Relaxed structures from a DFT study of interstitial Cu in ZnO (P63mc)

They can include metastable forms and reference structures, such as a clean host or a free molecule. Learned potentials proposed many of the starting structures, and made any amorphous part.

A periodic cell (CuO36Zn36, charge +1), relaxed in r2SCAN:
73
Lattice="9.7064 0 0 4.8532 8.406 0 0 0 10.4233" pbc="T T T"
Cu 9.708 0.01 1.334
O 3.26 1.879 1.954
O 6.447 1.878 1.958
O 9.706 1.904 1.974
O 4.853 4.637 1.958
O 8.086 4.666 1.967
O 11.328 4.667 1.961
O 6.501 7.447 1.974
O 12.914 7.447 1.975
O 9.708 7.473 1.96
Zn 4.85 0.924 2.602
Zn 3.228 3.733 2.603
Zn 6.472 3.733 2.606
Zn 9.707 3.773 2.611
Zn 8.123 6.518 2.611
Zn 11.293 6.517 2.608
Zn 1.735 0.996 2.708
Zn 7.968 0.99 2.711
Zn 4.85 6.4 2.71
O 1.634 0.94 4.63
O 4.86 0.942 4.571
O 8.088 0.941 4.631
O 3.248 3.734 4.572
O 6.474 3.735 4.576
O 9.716 3.738 4.575
O 4.862 6.529 4.632
O 8.098 6.542 4.575
O 11.335 6.542 4.571
Zn 3.268 1.885 5.244
Zn 6.453 1.884 5.246
Zn 9.717 1.885 5.229
Zn 4.861 4.643 5.248
Zn 8.095 4.671 5.199
Zn 11.341 4.673 5.195
Zn 6.493 7.468 5.23
Zn 9.719 7.482 5.194
Zn 12.94 7.467 5.23
O 3.245 1.87 7.202
O 6.462 1.869 7.205
O 9.707 1.869 7.199
O 4.853 4.658 7.208
O 8.08 4.66 7.165
O 11.334 4.659 7.16
O 6.476 7.465 7.2
O 9.705 7.482 7.16
O 12.936 7.464 7.201
Zn 1.625 0.933 7.781
Zn 4.851 0.924 7.825
Zn 8.082 0.932 7.785
Zn 3.228 3.733 7.825
Zn 6.474 3.733 7.826
Zn 9.707 3.752 7.768
Zn 4.852 6.529 7.788
Zn 8.108 6.523 7.768
Zn 11.3 6.521 7.761
O 9.712 3.785 9.748
O 8.134 6.516 9.748
O 11.286 6.514 9.741
O 1.636 0.943 9.77
O 4.867 0.933 9.796
O 8.097 0.934 9.776
O 3.244 3.745 9.796
O 6.482 3.74 9.796
O 4.86 6.543 9.78
Zn 9.72 1.952 10.294
Zn 6.552 7.44 10.299
Zn 12.869 7.428 10.296
Zn 3.257 1.879 10.403
Zn 6.483 1.874 10.407
Zn 4.867 4.674 10.407
Zn 8.092 4.671 10.417
Zn 11.337 4.67 10.412
Zn 9.714 7.48 10.411

A periodic cell (CuO36Zn36, charge +2, atomic moments summing to 1 μB), relaxed in r2SCAN:
73
Lattice="9.7064 0 0 4.8532 8.406 0 0 0 10.4233" pbc="T T T"
Cu 0.006 0.002 1.214
O 9.685 1.851 1.94
O 6.432 7.461 1.941
O 3.243 1.87 1.958
O 6.447 1.877 1.956
O 4.853 4.632 1.953
O 8.091 4.673 1.969
O 11.337 4.685 1.966
O 9.724 7.476 1.966
O 13.039 7.519 1.952
Zn 4.848 0.939 2.61
Zn 3.234 3.727 2.608
Zn 6.476 3.734 2.607
Zn 9.712 3.764 2.597
Zn 8.114 6.53 2.595
Zn 11.332 6.543 2.583
Zn 1.738 1.006 2.745
Zn 7.953 1.043 2.77
Zn 4.878 6.351 2.769
O 11.358 6.558 4.536
O 1.624 0.936 4.649
O 4.855 0.946 4.573
O 3.246 3.729 4.572
O 6.469 3.733 4.571
O 9.718 3.733 4.556
O 8.093 6.551 4.552
O 8.092 0.945 4.667
O 4.866 6.53 4.666
Zn 8.09 4.671 5.177
Zn 11.343 4.681 5.178
Zn 9.726 7.484 5.178
Zn 3.264 1.885 5.26
Zn 6.44 1.889 5.26
Zn 9.721 1.896 5.263
Zn 4.857 4.63 5.259
Zn 6.502 7.468 5.261
Zn 12.947 7.471 5.266
O 8.078 4.663 7.142
O 11.339 4.668 7.143
O 9.712 7.485 7.143
O 3.227 1.859 7.222
O 6.463 1.867 7.218
O 9.711 1.878 7.234
O 4.851 4.652 7.217
O 6.482 7.467 7.231
O 12.941 7.468 7.233
Zn 1.617 0.929 7.82
Zn 4.847 0.923 7.823
Zn 8.08 0.941 7.798
Zn 3.221 3.731 7.822
Zn 6.482 3.737 7.82
Zn 9.707 3.78 7.751
Zn 4.858 6.516 7.793
Zn 8.127 6.516 7.752
Zn 11.293 6.519 7.757
O 9.715 3.834 9.735
O 8.177 6.494 9.736
O 11.273 6.508 9.744
O 4.846 0.933 9.797
O 8.107 0.928 9.815
O 3.227 3.721 9.796
O 6.48 3.733 9.796
O 4.858 6.534 9.806
O 1.571 0.898 9.853
Zn 9.693 2.025 10.227
Zn 6.591 7.367 10.225
Zn 12.853 7.41 10.207
Zn 3.233 1.862 10.408
Zn 6.46 1.871 10.404
Zn 4.851 4.638 10.4
Zn 8.08 4.663 10.421
Zn 11.346 4.672 10.415
Zn 9.72 7.489 10.414

A periodic cell (CuO36Zn36, charge +2, atomic moments summing to 1 μB), relaxed in r2SCAN:
73
Lattice="9.7064 0 0 4.8532 8.406 0 0 0 10.4233" pbc="T T T"
Zn 6.513 1.822 0.013
Zn 4.871 4.643 0.031
Zn 8.115 4.58 0.036
Zn 11.333 4.648 0.045
Zn 12.945 7.427 0.048
Zn 6.404 7.332 0.147
Zn 3.285 1.988 0.153
Zn 9.795 7.346 0.167
O 9.754 1.806 1.949
O 6.47 1.813 1.969
O 4.853 4.646 1.994
O 8.102 4.629 1.995
O 11.329 4.659 2.007
O 12.936 7.419 2.012
O 3.252 1.849 2.069
O 6.479 7.419 2.07
O 9.696 7.442 2.078
Zn 8.114 0.89 2.58
Zn 6.463 3.694 2.584
Zn 9.729 3.679 2.59
Zn 1.633 0.887 2.671
Zn 4.874 0.907 2.691
Zn 3.236 3.746 2.66
Zn 4.832 6.492 2.679
Zn 8.092 6.468 2.698
Zn 11.331 6.503 2.7
O 8.114 0.899 4.549
O 1.635 0.908 4.646
O 6.462 3.728 4.553
O 9.741 3.71 4.559
O 3.236 3.756 4.625
O 4.851 6.527 4.647
O 4.868 0.926 4.671
O 8.096 6.506 4.679
O 11.29 6.551 4.673
Zn 6.535 1.871 5.143
Zn 3.24 1.893 5.193
Zn 9.699 1.858 5.171
Zn 8.108 4.592 5.154
Zn 4.873 4.654 5.243
Zn 11.318 4.667 5.245
Zn 6.467 7.445 5.24
Zn 12.939 7.465 5.243
Zn 9.684 7.474 5.289
O 6.593 1.898 7.13
O 8.104 4.513 7.137
O 3.231 1.895 7.205
O 9.658 1.872 7.155
O 4.864 4.661 7.22
O 11.297 4.698 7.221
O 12.907 7.447 7.22
O 6.495 7.46 7.262
O 9.571 7.542 7.365
Zn 4.982 1.126 7.635
Zn 1.53 0.996 7.654
Zn 8.018 6.28 7.7
Zn 8.111 0.888 7.839
Zn 6.456 3.721 7.839
Zn 9.737 3.701 7.84
Zn 3.216 3.784 7.832
Zn 4.819 6.524 7.834
Zn 11.274 6.554 7.849
Cu 8.178 8.356 8.882
O 1.773 0.825 9.764
O 4.821 0.891 9.783
O 8.131 0.889 9.809
O 3.242 3.741 9.802
O 6.479 3.683 9.808
O 9.742 3.67 9.809
O 4.844 6.502 9.805
O 8.093 6.48 9.804
O 11.334 6.506 9.814
Zn 9.766 1.806 10.416

A periodic cell (CuO36Zn36, charge +2, atomic moments summing to 1 μB), relaxed in r2SCAN:
73
Lattice="9.7064 0 0 4.8532 8.406 0 0 0 10.4233" pbc="T T T"
Zn 4.872 4.645 0.037
Zn 6.521 7.512 0.023
Zn 12.932 7.503 0.046
O 3.297 1.923 1.875
O 9.573 1.915 1.857
O 8.053 4.586 1.949
O 11.304 4.667 1.948
O 6.449 1.834 1.958
O 4.878 4.685 2
O 9.752 7.469 1.973
O 12.973 7.461 2.013
O 6.554 7.561 2.146
Zn 1.564 1.227 2.268
Zn 8.23 6.4 2.416
Zn 4.835 0.929 2.579
Zn 8.054 0.92 2.604
Zn 6.442 3.675 2.601
Zn 9.703 3.732 2.585
Zn 3.236 3.773 2.554
Zn 4.877 6.537 2.587
Zn 11.361 6.519 2.609
Cu 7.174 8.037 4.049
O 1.583 1.25 4.323
O 3.182 3.752 4.525
O 8.058 6.478 4.545
O 4.767 0.886 4.567
O 8.063 0.899 4.576
O 6.437 3.688 4.581
O 9.684 3.733 4.552
O 4.849 6.466 4.58
O 11.316 6.534 4.578
Zn 6.428 1.806 5.188
Zn 3.225 1.941 5.221
Zn 9.644 1.862 5.194
Zn 4.785 4.542 5.19
Zn 8.072 4.55 5.204
Zn 11.289 4.674 5.194
Zn 12.935 7.448 5.21
Zn 9.736 7.438 5.253
Zn 6.259 6.705 5.776
O 6.452 1.863 7.148
O 9.708 1.841 7.154
O 3.215 1.866 7.167
O 4.873 4.726 7.164
O 8.057 4.688 7.164
O 11.318 4.666 7.158
O 9.701 7.444 7.202
O 12.973 7.442 7.181
O 6.491 7.408 7.457
Zn 1.609 0.949 7.836
Zn 4.846 0.924 7.781
Zn 8.06 0.917 7.768
Zn 6.449 3.712 7.813
Zn 9.7 3.725 7.76
Zn 3.233 3.753 7.777
Zn 11.341 6.52 7.815
Zn 4.747 6.506 8.038
Zn 8.187 6.483 7.975
O 4.871 0.925 9.745
O 8.068 0.916 9.736
O 3.26 3.783 9.742
O 9.718 3.76 9.727
O 1.629 0.957 9.828
O 6.464 3.724 9.776
O 11.365 6.541 9.782
O 8.123 6.532 9.93
O 4.89 6.56 9.964
Zn 3.294 1.917 10.32
Zn 9.656 1.894 10.303
Zn 6.476 1.857 10.408
Zn 8.089 4.611 10.398
Zn 11.333 4.673 10.395
Zn 9.783 7.497 10.413

A periodic cell (CuO36Zn36, charge +1), relaxed in r2SCAN:
73
Lattice="9.7064 0 0 4.8532 8.406 0 0 0 10.4233" pbc="T T T"
Zn 8.069 4.594 0.06
Zn 9.768 7.535 0.06
O 3.276 1.908 1.922
O 9.598 1.933 1.931
O 4.829 4.604 1.923
O 12.826 7.519 1.931
O 6.441 1.88 1.961
O 8.046 4.658 2.02
O 11.305 4.674 1.973
O 9.687 7.506 2.021
O 6.374 7.524 2.096
Zn 1.585 1.149 2.372
Zn 4.647 6.447 2.382
Zn 8.079 6.533 2.452
Zn 4.842 0.964 2.623
Zn 8.04 0.951 2.611
Zn 3.208 3.739 2.621
Zn 6.432 3.723 2.622
Zn 9.683 3.766 2.626
Zn 11.275 6.53 2.628
Zn 6.156 7.655 4.193
O 1.567 1.115 4.4
O 4.677 6.49 4.404
O 8.035 6.567 4.512
O 4.825 0.942 4.594
O 8.073 0.942 4.583
O 3.227 3.741 4.582
O 6.451 3.753 4.594
O 9.679 3.774 4.591
O 11.274 6.541 4.594
Zn 3.199 1.87 5.2
Zn 6.448 1.88 5.199
Zn 9.671 1.909 5.214
Zn 4.837 4.701 5.204
Zn 8.07 4.652 5.23
Zn 11.322 4.672 5.203
Zn 9.709 7.5 5.232
Zn 12.89 7.482 5.21
Cu 7.219 7.032 6.1
O 9.719 1.849 7.182
O 3.214 1.851 7.173
O 6.457 1.867 7.167
O 4.853 4.686 7.176
O 8.109 4.679 7.228
O 11.322 4.667 7.171
O 9.693 7.436 7.228
O 12.956 7.459 7.177
O 6.516 7.434 7.705
Zn 4.844 0.926 7.791
Zn 8.073 0.931 7.773
Zn 3.231 3.729 7.766
Zn 6.466 3.732 7.791
Zn 9.731 3.714 7.809
Zn 11.345 6.52 7.806
Zn 1.615 0.975 7.898
Zn 4.801 6.507 7.901
Zn 8.275 6.412 8.169
O 8.059 0.953 9.743
O 3.21 3.75 9.738
O 4.852 0.94 9.762
O 6.468 3.735 9.764
O 9.693 3.764 9.779
O 11.294 6.535 9.777
O 1.596 0.974 9.896
O 4.804 6.534 9.898
O 8.108 6.532 10.074
Zn 3.265 1.902 10.377
Zn 6.457 1.877 10.413
Zn 9.641 1.904 10.385
Zn 4.84 4.626 10.377
Zn 11.32 4.674 10.418
Zn 6.43 7.493 10.415
Zn 12.88 7.514 10.384

A periodic cell (CuO70Zn70, charge +1), relaxed in r2SCAN:
141
Lattice="9.7064 5.604 -5.2116 3.2355 11.208 5.2116 11.3242 -2.802 5.2116" pbc="T T T"
O 11.342 4.646 -3.231
O 8.113 4.679 -3.214
O 9.704 7.454 -3.211
Zn 6.501 3.739 -2.592
Zn 9.72 3.724 -2.597
Zn 8.088 6.539 -2.57
Zn 11.325 6.519 -2.606
O 1.586 0.958 -0.6
O 6.486 3.72 -0.622
O 9.713 3.734 -0.622
O 16.184 3.74 -0.599
O 8.076 6.548 -0.571
O 11.329 6.532 -0.631
O 14.573 6.537 -0.624
O 9.737 9.333 -0.648
O 12.952 9.331 -0.632
O 11.291 12.136 -0.633
O 12.949 3.769 -0.548
Zn 4.845 4.62 -0.053
Zn 8.143 10.284 -0.053
Zn 3.23 1.862 -0.006
Zn 6.477 1.859 0.017
Zn 9.687 1.871 0.026
Zn 12.93 1.876 -0.004
Zn 8.093 4.65 -0.01
Zn 11.315 4.678 0.027
Zn 14.579 4.683 0.039
Zn 17.798 4.68 0.043
Zn 6.456 7.478 0.014
Zn 9.732 7.481 -0.02
Zn 12.95 7.464 -0.011
Zn 16.175 7.479 0.02
Zn 11.346 10.272 0
Zn 14.559 10.297 -0.016
Zn 12.892 13.079 0.001
Cu 16.966 12.628 0.868
O 4.847 4.583 1.926
O 8.168 10.328 1.924
O 4.852 -0.955 1.973
O 3.235 1.835 1.974
O 6.473 1.854 1.993
O 9.682 1.868 2
O 12.925 1.87 1.99
O 1.632 4.664 1.97
O 8.075 4.654 1.977
O 11.301 4.681 2.001
O 14.563 4.677 2.016
O 17.792 4.675 2.026
O 19.415 7.45 1.992
O 9.718 7.491 1.966
O 12.936 7.481 1.966
O 16.189 7.49 2
O 11.343 10.28 1.975
O 14.565 10.29 1.956
O 17.824 10.283 2.005
O 9.723 13.091 1.981
O 12.957 13.069 1.968
O 16.195 1.884 2.065
O 6.417 7.511 2.089
Zn 4.672 6.431 2.383
Zn 6.475 9.561 2.374
Zn 8.129 6.518 2.467
O 16.24 13.043 2.457
Zn 4.859 0.916 2.605
Zn 8.079 0.916 2.63
Zn 11.31 0.945 2.615
Zn 14.544 0.935 2.586
Zn 3.22 3.69 2.61
Zn 6.466 3.711 2.617
Zn 9.701 3.726 2.616
Zn 12.927 3.736 2.591
Zn 11.335 6.546 2.607
Zn 17.793 6.543 2.638
Zn 21.051 6.523 2.589
Zn 14.552 6.558 2.587
Zn 12.956 9.344 2.601
Zn 19.434 9.308 2.605
Zn 9.734 9.354 2.609
Zn 16.18 9.367 2.603
Zn 11.331 12.143 2.606
Zn 8.123 12.173 2.646
Zn 16.171 3.753 2.661
Zn 14.523 12.119 2.669
Zn 16.186 14.991 2.688
Zn 18.008 12.024 2.931
Zn 6.177 7.658 4.189
O 4.697 6.489 4.403
O 6.444 9.519 4.402
O 8.088 6.552 4.503
O 9.695 -1.86 4.606
O 8.078 0.934 4.608
O 11.31 0.943 4.597
O 14.54 0.92 4.569
O 6.473 3.748 4.593
O 9.7 3.736 4.594
O 12.917 3.73 4.57
O 11.322 6.541 4.588
O 17.795 6.547 4.637
O 14.541 6.554 4.558
O 3.242 9.339 4.584
O 9.703 9.342 4.584
O 12.937 9.344 4.577
O 16.171 9.377 4.577
O 19.407 9.352 4.578
O 8.097 12.141 4.609
O 11.321 12.141 4.58
O 14.531 12.136 4.646
O 21.047 12.154 4.603
O 16.166 3.738 4.656
O 17.856 12.121 4.824
Zn 11.301 -0.912 5.234
Zn 9.697 1.863 5.221
Zn 12.939 1.864 5.2
Zn 8.098 4.629 5.223
Zn 11.32 4.67 5.21
Zn 14.508 4.694 5.161
Zn 9.76 7.504 5.234
Zn 12.941 7.486 5.216
Zn 16.138 7.506 5.158
Zn 4.832 10.309 5.228
Zn 8.079 10.265 5.211
Zn 11.328 10.282 5.214
Zn 14.543 10.273 5.243
Zn 21.018 10.285 5.223
Zn 22.664 13.093 5.23
Zn 17.794 10.209 5.303
Zn 19.484 13.118 5.316
O 14.476 4.71 7.136
O 16.103 7.529 7.133
O 11.312 4.674 7.186
O 9.722 7.45 7.23
O 12.938 7.495 7.191
O 11.305 10.268 7.191
O 14.532 10.286 7.212
O 17.791 10.242 7.262
Zn 12.907 3.72 7.82
Zn 11.366 6.53 7.835
Zn 14.543 6.553 7.822
Zn 9.703 9.333 7.845
Zn 12.92 9.354 7.842
Zn 16.135 9.37 7.861

A periodic cell (CuO70Zn70, charge +2, atomic moments summing to 1 μB), relaxed in r2SCAN:
141
Lattice="9.7064 5.604 -5.2116 3.2355 11.208 5.2116 11.3242 -2.802 5.2116" pbc="T T T"
Cu 9.731 5.621 -4.314
O 11.301 4.676 -3.287
O 8.243 4.76 -3.344
O 9.695 7.436 -3.291
Zn 6.503 3.756 -2.64
Zn 9.747 3.619 -2.52
Zn 8.001 6.63 -2.519
Zn 11.408 6.581 -2.515
O 6.492 3.749 -0.684
O 9.707 3.74 -0.6
O 16.161 3.73 -0.633
O 12.927 3.753 -0.648
O 8.092 6.537 -0.6
O 11.33 6.541 -0.591
O 14.559 6.548 -0.626
O 9.715 9.318 -0.649
O 12.951 9.335 -0.624
O 11.311 12.133 -0.632
O 1.456 0.842 -0.471
Zn 3.189 1.841 0.021
Zn 6.453 1.883 -0.014
Zn 9.679 1.858 0.014
Zn 12.921 1.888 -0.012
Zn 4.857 4.648 -0.012
Zn 8.083 4.666 0.027
Zn 11.329 4.672 0.037
Zn 14.546 4.688 -0.003
Zn 17.752 4.677 0.005
Zn 6.449 7.454 0.015
Zn 9.711 7.474 0.036
Zn 12.962 7.484 0.043
Zn 16.171 7.475 0.028
Zn 8.096 10.246 -0.013
Zn 11.334 10.255 -0.003
Zn 14.559 10.27 0.029
Zn 12.926 13.041 0.004
O 4.837 -0.921 1.972
O 3.247 1.874 1.982
O 6.467 1.877 1.959
O 9.682 1.879 1.977
O 12.982 1.893 1.962
O 16.21 1.869 1.971
O 1.621 4.647 1.974
O 4.857 4.664 1.96
O 8.073 4.662 1.982
O 11.317 4.67 1.999
O 14.554 4.686 1.972
O 17.758 4.681 1.977
O 6.468 7.448 1.977
O 19.402 7.446 1.981
O 9.703 7.467 1.998
O 12.937 7.47 2.01
O 16.163 7.475 2.001
O 8.13 10.298 1.961
O 11.335 10.264 1.971
O 14.555 10.261 2.002
O 17.783 10.264 1.992
O 12.935 13.042 1.977
O 9.723 13.107 1.971
O 16.154 13.075 1.982
Zn 11.338 1.008 2.527
Zn 6.542 9.317 2.527
Zn 4.873 0.943 2.617
Zn 8.072 0.948 2.616
Zn 14.574 0.938 2.608
Zn 3.254 3.745 2.618
Zn 6.462 3.732 2.624
Zn 9.693 3.743 2.611
Zn 16.14 3.738 2.612
Zn 12.945 3.755 2.61
Zn 4.856 6.518 2.616
Zn 8.088 6.523 2.611
Zn 11.321 6.537 2.633
Zn 14.551 6.541 2.642
Zn 17.768 6.551 2.627
Zn 21.029 6.558 2.602
Zn 9.724 9.334 2.609
Zn 12.939 9.332 2.641
Zn 16.173 9.337 2.64
Zn 19.392 9.324 2.614
Zn 11.309 12.113 2.61
Zn 14.558 12.113 2.627
Zn 17.775 12.127 2.615
Zn 8.099 12.155 2.607
Zn 16.199 14.929 2.602
O 11.327 1.118 4.521
O 6.634 9.25 4.52
O 20.889 12.061 4.527
O 9.708 -1.878 4.607
O 8.084 0.931 4.592
O 14.546 0.895 4.585
O 6.459 3.73 4.594
O 16.17 3.714 4.582
O 9.69 3.763 4.581
O 12.96 3.77 4.583
O 4.847 6.54 4.593
O 8.104 6.51 4.581
O 11.329 6.54 4.613
O 14.566 6.548 4.626
O 17.785 6.52 4.607
O 9.746 9.336 4.581
O 12.953 9.34 4.625
O 16.165 9.333 4.625
O 19.372 9.311 4.591
O 3.228 9.362 4.617
O 8.048 12.15 4.585
O 11.301 12.148 4.58
O 14.539 12.142 4.607
O 17.75 12.12 4.593
Zn 11.228 -0.661 5.05
Zn 22.458 12.973 4.971
Zn 5.049 10.059 5.055
Zn 9.657 1.927 5.22
Zn 12.995 1.928 5.216
Zn 8.072 4.659 5.225
Zn 11.319 4.662 5.199
Zn 14.575 4.677 5.22
Zn 6.498 7.399 5.221
Zn 9.697 7.47 5.2
Zn 12.938 7.469 5.237
Zn 16.183 7.472 5.244
Zn 20.995 10.204 5.211
Zn 8.17 10.289 5.215
Zn 11.337 10.285 5.217
Zn 14.562 10.278 5.244
Zn 17.778 10.264 5.25
Zn 19.334 13.081 5.211
O 11.311 4.624 7.179
O 14.56 4.659 7.207
O 9.662 7.481 7.18
O 12.915 7.456 7.249
O 11.31 10.284 7.202
O 17.765 10.258 7.246
O 16.194 7.463 7.258
O 14.557 10.294 7.257
Zn 11.248 6.492 7.736
Zn 12.938 3.721 7.809
Zn 14.556 6.518 7.793
Zn 9.692 9.342 7.808
Zn 12.915 9.348 7.787
Zn 16.151 9.327 7.853

A periodic cell (CuO36Zn36, charge +1), relaxed in r2SCAN:
73
Lattice="9.7064 0 0 4.8532 8.406 0 0 0 10.4233" pbc="T T T"
Zn 8.093 4.576 0.009
Zn 3.292 2.012 0.058
Zn 9.771 7.479 0.058
Zn 6.241 6.844 0.431
O 9.698 1.84 1.949
O 3.226 1.871 1.995
O 6.46 1.866 1.955
O 4.844 4.678 1.958
O 8.059 4.669 1.966
O 11.309 4.668 1.952
O 9.689 7.463 2.001
O 12.929 7.452 1.964
O 6.438 7.389 2.201
Zn 1.604 0.927 2.594
Zn 4.855 0.932 2.606
Zn 8.066 0.918 2.587
Zn 3.21 3.749 2.612
Zn 6.444 3.719 2.614
Zn 9.697 3.717 2.561
Zn 11.31 6.522 2.618
Zn 8.145 6.489 2.702
Zn 4.718 6.478 2.759
O 9.7 3.748 4.525
O 1.606 0.943 4.57
O 4.861 0.924 4.565
O 8.061 0.915 4.552
O 6.451 3.728 4.576
O 3.228 3.759 4.568
O 8.098 6.525 4.649
O 11.319 6.538 4.581
O 4.815 6.523 4.682
Zn 3.25 1.88 5.133
Zn 9.668 1.881 5.123
Zn 6.467 1.863 5.211
Zn 8.082 4.631 5.192
Zn 11.306 4.671 5.2
Zn 6.46 7.477 5.176
Zn 9.723 7.484 5.224
Zn 4.848 4.64 5.259
Zn 12.905 7.486 5.262
O 3.25 1.886 7.1
O 9.61 1.895 7.094
O 6.444 1.853 7.183
O 8.055 4.629 7.166
O 4.841 4.664 7.218
O 11.288 4.665 7.169
O 6.453 7.499 7.165
O 9.69 7.467 7.2
O 12.918 7.462 7.225
Zn 1.554 1.038 7.584
Zn 8.072 6.485 7.677
Zn 4.82 0.936 7.797
Zn 8.057 0.926 7.808
Zn 3.2 3.729 7.771
Zn 6.443 3.709 7.81
Zn 9.683 3.724 7.798
Zn 4.852 6.543 7.789
Zn 11.3 6.519 7.819
Cu 7.452 8.198 9.537
O 1.642 1.32 9.585
O 3.198 3.792 9.742
O 4.843 0.945 9.793
O 8.091 0.924 9.784
O 6.457 3.727 9.791
O 9.688 3.746 9.768
O 4.773 6.459 9.773
O 8.101 6.48 9.779
O 11.309 6.543 9.79
Zn 6.483 1.855 10.411
Zn 9.686 1.872 10.406
Zn 4.807 4.573 10.405
Zn 11.291 4.68 10.403
Zn 12.914 7.475 10.413

A periodic cell (CuO36Zn36, charge +1), relaxed in r2SCAN:
73
Lattice="9.7064 0 0 4.8532 8.406 0 0 0 10.4233" pbc="T T T"
Zn 3.239 1.877 0.002
Zn 4.821 4.696 0.022
Zn 11.36 4.697 0.024
Zn 12.943 7.443 0.025
Zn 6.469 7.475 0.005
Zn 9.713 7.477 0.004
Zn 6.353 1.808 0.125
Zn 9.834 1.815 0.122
Zn 8.096 4.817 0.124
O 3.23 1.866 1.97
O 6.457 1.866 2.042
O 9.708 1.866 2.039
O 4.843 4.67 1.985
O 8.082 4.68 2.041
O 11.317 4.67 1.986
O 6.468 7.473 1.975
O 9.7 7.473 1.972
O 12.934 7.473 1.989
Zn 1.637 0.919 2.638
Zn 4.819 0.918 2.637
Zn 8.081 0.92 2.634
Zn 3.224 3.726 2.61
Zn 6.449 3.744 2.634
Zn 9.711 3.743 2.634
Zn 4.85 6.54 2.61
Zn 11.31 6.538 2.613
Zn 8.084 6.568 2.64
O 1.63 0.934 4.599
O 4.853 0.937 4.598
O 8.095 0.938 4.605
O 3.24 3.729 4.576
O 6.469 3.749 4.604
O 9.72 3.748 4.604
O 4.862 6.548 4.578
O 11.32 6.55 4.58
O 8.094 6.554 4.601
Zn 3.242 1.875 5.228
Zn 6.471 1.875 5.198
Zn 9.722 1.875 5.196
Zn 4.837 4.687 5.191
Zn 8.097 4.684 5.196
Zn 11.353 4.687 5.189
Zn 6.472 7.475 5.227
Zn 9.715 7.479 5.231
Zn 12.946 7.462 5.192
O 3.229 1.87 7.2
O 6.463 1.867 7.186
O 9.704 1.872 7.186
O 4.807 4.692 7.17
O 8.087 4.672 7.187
O 11.364 4.697 7.166
O 12.935 7.429 7.17
O 6.461 7.469 7.2
O 9.703 7.47 7.203
Zn 8.084 0.856 7.713
Zn 6.396 3.777 7.711
Zn 9.779 3.781 7.707
Zn 1.614 0.929 7.807
Zn 4.842 0.931 7.808
Zn 3.227 3.725 7.828
Zn 4.85 6.54 7.829
Zn 8.08 6.541 7.809
Zn 11.31 6.54 7.828
Cu 8.085 2.807 9.182
O 1.643 0.925 9.782
O 4.833 0.926 9.783
O 8.094 0.904 9.805
O 3.236 3.738 9.798
O 6.441 3.766 9.804
O 9.741 3.765 9.805
O 4.853 6.545 9.8
O 11.324 6.546 9.799
O 8.091 6.573 9.783

A periodic cell (CuO36Zn36, charge +1), relaxed in r2SCAN:
73
Lattice="9.7064 0 0 4.8532 8.406 0 0 0 10.4233" pbc="T T T"
Zn 4.851 4.668 0.016
Zn 6.488 7.502 0.014
O 6.441 1.902 1.903
O 9.772 1.908 1.88
O 11.331 4.642 1.95
O 12.931 7.509 1.949
O 3.239 1.872 1.963
O 4.841 4.682 1.979
O 8.099 4.675 1.955
O 6.462 7.482 1.98
O 9.693 7.482 1.968
Zn 8.132 1.042 2.397
Zn 11.307 6.495 2.458
Zn 1.622 0.941 2.577
Zn 4.853 0.95 2.565
Zn 3.24 3.73 2.583
Zn 9.701 3.737 2.584
Zn 6.472 3.751 2.56
Zn 8.076 6.535 2.571
Zn 4.83 6.556 2.554
Cu 11.781 8.254 4.279
O 8.047 1.284 4.404
O 6.48 3.822 4.53
O 4.91 6.489 4.538
O 8.067 6.541 4.547
O 1.613 0.937 4.557
O 4.87 0.95 4.573
O 3.237 3.742 4.566
O 9.712 3.752 4.554
O 11.256 6.48 4.554
Zn 3.222 1.873 5.189
Zn 9.722 1.883 5.183
Zn 4.869 4.621 5.203
Zn 11.315 4.6 5.214
Zn 8.113 4.686 5.188
Zn 6.482 7.488 5.193
Zn 6.423 2.062 5.289
Zn 9.58 7.469 5.277
Zn 13.138 7.009 5.541
O 9.692 1.856 7.149
O 3.226 1.88 7.156
O 6.455 1.897 7.217
O 4.837 4.688 7.173
O 8.082 4.68 7.159
O 11.322 4.683 7.173
O 6.452 7.468 7.163
O 9.68 7.479 7.212
O 12.931 7.429 7.348
Zn 1.614 0.935 7.782
Zn 4.826 0.952 7.82
Zn 8.078 0.953 7.808
Zn 3.226 3.734 7.819
Zn 9.69 3.729 7.77
Zn 6.469 3.778 7.833
Zn 8.056 6.528 7.83
Zn 4.918 6.507 7.92
Zn 11.245 6.512 7.889
O 1.639 0.936 9.748
O 9.706 3.755 9.735
O 4.845 0.942 9.779
O 8.092 0.953 9.778
O 3.242 3.742 9.782
O 6.475 3.772 9.787
O 8.079 6.547 9.788
O 11.304 6.538 9.84
O 4.867 6.547 9.852
Zn 9.738 1.889 10.334
Zn 3.236 1.877 10.414
Zn 6.46 1.893 10.357
Zn 11.322 4.648 10.401
Zn 8.109 4.681 10.41
Zn 9.681 7.495 10.414
Zn 12.936 7.49 10.388
